Relaxed structures: La4GeAsTe2

In La4GeAsTe2, every Ge atom was replaced by Ti, Sn or Pb. Each began in the structure of La4GeAsTe2, and the atoms and the lattice relaxed within its symmetry.

La4GeAsTe2 (P2/m), relaxed in r2SCAN+rVV10:
{"group": "P2/m", "cell": {"a": 7.718, "b": 4.459, "c": 7.869, "beta": 109.1}, "sites": [["As", "1e", 0.5, 0.5, 0], ["Ge", "1a", 0, 0, 0], ["La", "2m", 0.2565, 0, 0.7757], ["La", "2n", 0.24, 0.5, 0.2251], ["Te", "1f", 0, 0.5, 0.5], ["Te", "1g", 0.5, 0, 0.5]]}

La4TiAsTe2 (P2/m), spin-polarized, unstable to distortion according to a learned potential, relaxed in PBEsol:
{"group": "P2/m", "cell": {"a": 7.722, "b": 4.271, "c": 7.862, "beta": 106.51}, "sites": [["As", "1e", 0.5, 0.5, 0], ["La", "2m", 0.2572, 0, 0.7784], ["La", "2n", 0.2574, 0.5, 0.2408], ["Te", "1f", 0, 0.5, 0.5], ["Te", "1g", 0.5, 0, 0.5], ["Ti", "1a", 0, 0, 0]]}

La4TiAsTe2 (P2/m), spin-polarized, unstable to distortion according to a learned potential, relaxed in r2SCAN+rVV10:
{"group": "P2/m", "cell": {"a": 7.877, "b": 4.315, "c": 7.963, "beta": 105.6}, "sites": [["As", "1e", 0.5, 0.5, 0], ["La", "2m", 0.2546, 0, 0.7824], ["La", "2n", 0.2596, 0.5, 0.2419], ["Te", "1f", 0, 0.5, 0.5], ["Te", "1g", 0.5, 0, 0.5], ["Ti", "1a", 0, 0, 0]]}

La4SnAsTe2 (P2/m), relaxed in PBEsol:
{"group": "P2/m", "cell": {"a": 7.77, "b": 4.484, "c": 7.817, "beta": 109.38}, "sites": [["As", "1e", 0.5, 0.5, 0], ["La", "2m", 0.2631, 0, 0.7694], ["La", "2n", 0.2526, 0.5, 0.2372], ["Sn", "1a", 0, 0, 0], ["Te", "1f", 0, 0.5, 0.5], ["Te", "1g", 0.5, 0, 0.5]]}

La4SnAsTe2 (P2/m), relaxed in r2SCAN+rVV10:
{"group": "P2/m", "cell": {"a": 7.852, "b": 4.533, "c": 7.921, "beta": 109.34}, "sites": [["As", "1e", 0.5, 0.5, 0], ["La", "2m", 0.2627, 0, 0.7711], ["La", "2n", 0.2511, 0.5, 0.2351], ["Sn", "1a", 0, 0, 0], ["Te", "1f", 0, 0.5, 0.5], ["Te", "1g", 0.5, 0, 0.5]]}

La4PbAsTe2 (P2/m), relaxed in PBEsol:
{"group": "P2/m", "cell": {"a": 7.794, "b": 4.499, "c": 7.818, "beta": 109.43}, "sites": [["As", "1e", 0.5, 0.5, 0], ["La", "2m", 0.2643, 0, 0.7684], ["La", "2n", 0.2548, 0.5, 0.2391], ["Pb", "1a", 0, 0, 0], ["Te", "1f", 0, 0.5, 0.5], ["Te", "1g", 0.5, 0, 0.5]]}

La4PbAsTe2 (P2/m), relaxed in r2SCAN+rVV10:
{"group": "P2/m", "cell": {"a": 7.87, "b": 4.546, "c": 7.921, "beta": 109.39}, "sites": [["As", "1e", 0.5, 0.5, 0], ["La", "2m", 0.2638, 0, 0.7702], ["La", "2n", 0.2529, 0.5, 0.2365], ["Pb", "1a", 0, 0, 0], ["Te", "1f", 0, 0.5, 0.5], ["Te", "1g", 0.5, 0, 0.5]]}

La4SnAsTe2 (P2/m), held on the lattice of La4GeAsTe2, relaxed in r2SCAN:
{"group": "P2/m", "cell": {"a": 7.753, "b": 4.479, "c": 7.908, "beta": 109.1}, "sites": [["As", "1e", 0.5, 0.5, 0], ["La", "2m", 0.2629, 0, 0.7709], ["La", "2n", 0.2513, 0.5, 0.2355], ["Sn", "1a", 0, 0, 0], ["Te", "1f", 0, 0.5, 0.5], ["Te", "1g", 0.5, 0, 0.5]]}

La4SnAsTe2 (P2/m), held on the lattice of La4GeAsTe2, relaxed in PBEsol:
{"group": "P2/m", "cell": {"a": 7.637, "b": 4.412, "c": 7.772, "beta": 109.15}, "sites": [["As", "1e", 0.5, 0.5, 0], ["La", "2m", 0.2632, 0, 0.7687], ["La", "2n", 0.2531, 0.5, 0.2382], ["Sn", "1a", 0, 0, 0], ["Te", "1f", 0, 0.5, 0.5], ["Te", "1g", 0.5, 0, 0.5]]}

La4SnAsTe2 (P2/m), held on the lattice of La4GeAsTe2, relaxed in r2SCAN+rVV10:
{"group": "P2/m", "cell": {"a": 7.718, "b": 4.459, "c": 7.869, "beta": 109.1}, "sites": [["As", "1e", 0.5, 0.5, 0], ["La", "2m", 0.2629, 0, 0.7704], ["La", "2n", 0.2516, 0.5, 0.2361], ["Sn", "1a", 0, 0, 0], ["Te", "1f", 0, 0.5, 0.5], ["Te", "1g", 0.5, 0, 0.5]]}
